Relaxed structures: NbTi3O8

In NbTi3O8, one O atom in 24 (site 3 of 8) was replaced by N, F or P. All runs used one cell of 36 atoms, in which the atoms and the lattice relaxed.

N substituting for O (site 3 of 8) in NbTi3O8 (Cm), 1 in 24, relaxed in r2SCAN:
36
Lattice="-2.8052 0 7.1585 5.1821 -5.7511 -0.0197 5.1821 5.7511 -0.0197" pbc="T T T"
Nb 5.169 -1.906 0.023
Nb 5.169 1.906 0.023
O 7.037 -1.943 0.722
O 7.037 1.943 0.722
O 1.888 0 0.755
O 4.858 -1.905 1.941
O 4.858 1.905 1.941
O -0.269 0 1.978
Ti 6.784 -1.91 2.706
Ti 1.559 0 2.721
Ti 6.784 1.91 2.706
O 1.944 -1.911 2.834
O 7.114 0 2.779
O 1.944 1.911 2.834
O 3.411 -3.833 3.388
O 3.43 0 3.432
O 3.411 3.833 3.388
Ti 3.768 -1.901 3.542
Ti 3.768 1.901 3.542
Ti -1.396 0 3.569
O 5.66 -1.914 4.294
O 0.509 0 4.314
O 5.66 1.914 4.294
O 3.456 -1.937 5.493
N -1.75 0 5.498
O 3.456 1.937 5.493
Ti 5.28 -1.91 6.16
Ti 0.022 0 6.159
Ti 5.28 1.91 6.16
O 0.502 -1.915 6.383
O 5.64 0 6.386
O 0.502 1.915 6.383
O 1.938 -3.833 7.019
O 2.018 0 7.002
O 1.938 3.833 7.019
Nb -2.769 0 7.128

N substituting for O (site 3 of 8) in NbTi3O8 (Cm), 1 in 24, relaxed in PBEsol:
36
Lattice="-2.8008 0 7.1451 5.1543 -5.7392 -0.0273 5.1543 5.7392 -0.0273" pbc="T T T"
Nb 5.141 -1.902 0.013
Nb 5.141 1.902 0.013
O 7.004 -1.939 0.711
O 7.004 1.939 0.711
O 1.883 0 0.752
O 4.826 -1.904 1.929
O 4.826 1.904 1.929
O -0.276 0 1.973
Ti 6.743 -1.905 2.689
Ti 1.549 0 2.712
Ti 6.743 1.905 2.689
O 1.923 -1.908 2.821
O 7.066 0 2.757
O 1.923 1.908 2.821
O 3.395 -3.825 3.379
O 3.414 0 3.418
O 3.395 3.825 3.379
Ti 3.742 -1.899 3.528
Ti 3.742 1.899 3.528
Ti -1.393 0 3.562
O 5.628 -1.91 4.278
O 0.507 0 4.306
O 5.628 1.91 4.278
O 3.423 -1.931 5.471
N -1.756 0 5.48
O 3.423 1.931 5.471
Ti 5.242 -1.904 6.137
Ti 0.01 0 6.143
Ti 5.242 1.904 6.137
O 0.483 -1.913 6.365
O 5.595 0 6.363
O 0.483 1.913 6.365
O 1.923 -3.826 7
O 1.996 0 6.986
O 1.923 3.826 7
Nb -2.764 0 7.117

F substituting for O (site 3 of 8) in NbTi3O8 (Cm), 1 in 24, relaxed in r2SCAN:
36
Lattice="-2.804 0 7.2378 5.1373 -5.7913 -0.0364 5.1373 5.7913 -0.0364" pbc="T T T"
Nb 5.156 -1.964 0.027
Nb 5.156 1.964 0.027
Nb 10.219 0 0.067
O 7.002 -1.921 0.709
O 1.826 0 0.665
O 7.002 1.921 0.709
O 4.791 -1.943 1.942
O 4.791 1.943 1.942
O -0.377 0 1.994
Ti 6.7 -1.945 2.705
Ti 6.7 1.945 2.705
O 1.888 -1.928 2.835
Ti 1.585 0 2.785
O 7.027 0 2.812
O 1.888 1.928 2.835
O 3.369 0 3.444
O 3.373 -3.862 3.464
Ti 8.847 0 3.457
O 3.373 3.862 3.464
Ti 3.726 -1.943 3.575
Ti 3.726 1.943 3.575
O 5.605 -1.935 4.309
O 5.605 1.935 4.309
O 0.415 0 4.379
O 3.406 -1.918 5.531
F -1.808 0 5.529
O 3.406 1.918 5.531
Ti 5.221 -1.935 6.167
Ti 5.221 1.935 6.167
Ti 0.212 0 6.275
O 0.472 -1.938 6.44
O 5.623 0 6.367
O 0.472 1.938 6.44
O 1.968 -3.867 7.056
O 1.951 0 7.062
O 1.968 3.867 7.056

F substituting for O (site 3 of 8) in NbTi3O8 (Cm), 1 in 24, relaxed in PBEsol:
36
Lattice="-2.8066 0 7.2295 5.1001 -5.7803 -0.0526 5.1001 5.7803 -0.0526" pbc="T T T"
Nb 5.122 -1.96 0.009
Nb 5.122 1.96 0.009
Nb -0.05 0 0.141
O 6.962 -1.915 0.691
O 1.827 0 0.661
O 6.962 1.915 0.691
O 4.741 -1.938 1.918
O 4.741 1.938 1.918
O -0.402 0 1.985
Ti 6.641 -1.938 2.678
Ti 6.641 1.938 2.678
O 1.852 -1.923 2.817
Ti 1.555 0 2.765
O 6.949 0 2.792
O 1.852 1.923 2.817
O 3.348 -3.855 3.447
O 3.344 0 3.424
Ti 8.775 0 3.425
O 3.348 3.855 3.447
Ti 3.686 -1.935 3.554
Ti 3.686 1.935 3.554
O 5.557 -1.934 4.286
O 5.557 1.934 4.286
O 0.411 0 4.374
O 3.35 -1.913 5.501
F -1.817 0 5.525
O 3.35 1.913 5.501
Ti 5.162 -1.929 6.137
Ti 5.162 1.929 6.137
Ti 0.198 0 6.261
O 5.554 0 6.322
O 0.44 -1.935 6.425
O 0.44 1.935 6.425
O 1.94 -3.863 7.035
O 1.934 0 7.045
O 1.94 3.863 7.035

P substituting for O (site 3 of 8) in NbTi3O8 (Cm), 1 in 24, relaxed in r2SCAN:
36
Lattice="-2.8839 0 7.3109 5.3074 -5.702 -0.0279 5.3074 5.702 -0.0279" pbc="T T T"
Nb 5.338 -1.937 0.002
Nb 5.338 1.937 0.002
Nb 0.179 0 0.105
O 7.174 -2.038 0.699
O 7.174 2.038 0.699
O 1.974 0 0.758
O 4.994 -1.931 1.982
O 4.994 1.931 1.982
O -0.119 0 2.137
O 7.115 0 2.566
Ti 6.805 -1.995 2.758
Ti 6.805 1.995 2.758
O 1.996 -1.884 2.94
O 1.996 1.884 2.94
Ti 8.906 0 3.002
Ti 1.617 0 3.054
O 3.421 -3.801 3.252
O 3.421 3.801 3.252
O 3.582 0 3.498
Ti 3.891 -1.907 3.608
Ti 3.891 1.907 3.608
O 5.754 -1.912 4.378
O 5.754 1.912 4.378
O 0.907 0 4.643
P -1.927 0 5.32
O 3.535 -1.992 5.606
O 3.535 1.992 5.606
Ti 5.363 -1.866 6.337
Ti 5.363 1.866 6.337
Ti 0.157 0 6.411
O 0.582 -1.92 6.569
O 5.646 0 6.575
O 0.582 1.92 6.569
O 2.129 0 7.224
O 1.907 -3.843 7.274
O 1.907 3.843 7.274

P substituting for O (site 3 of 8) in NbTi3O8 (Cm), 1 in 24, relaxed in PBEsol:
36
Lattice="-2.8859 0 7.3011 5.2689 -5.6938 -0.0445 5.2689 5.6938 -0.0445" pbc="T T T"
Nb 5.303 -1.933 -0.012
Nb 5.303 1.933 -0.012
Nb 0.178 0 0.091
O 7.133 -2.031 0.683
O 1.971 0 0.749
O 7.133 2.031 0.683
O 4.943 -1.926 1.962
O 4.943 1.926 1.962
O -0.125 0 2.108
O 7.047 0 2.529
Ti 6.744 -1.986 2.736
Ti 6.744 1.986 2.736
O 1.966 -1.885 2.93
O 1.966 1.885 2.93
Ti 1.592 0 3.04
Ti 8.837 0 2.955
O 3.4 -3.8 3.249
O 3.4 3.8 3.249
O 3.549 0 3.483
Ti 3.849 -1.904 3.596
Ti 3.849 1.904 3.596
O 5.709 -1.903 4.357
O 5.709 1.903 4.357
O 0.848 0 4.616
P -1.957 0 5.292
O 3.486 -1.987 5.578
O 3.486 1.987 5.578
Ti 5.307 -1.864 6.306
Ti 5.307 1.864 6.306
Ti 0.128 0 6.398
O 0.548 -1.919 6.546
O 0.548 1.919 6.546
O 5.595 0 6.552
O 1.885 -3.832 7.237
O 2.091 0 7.19
O 1.885 3.832 7.237
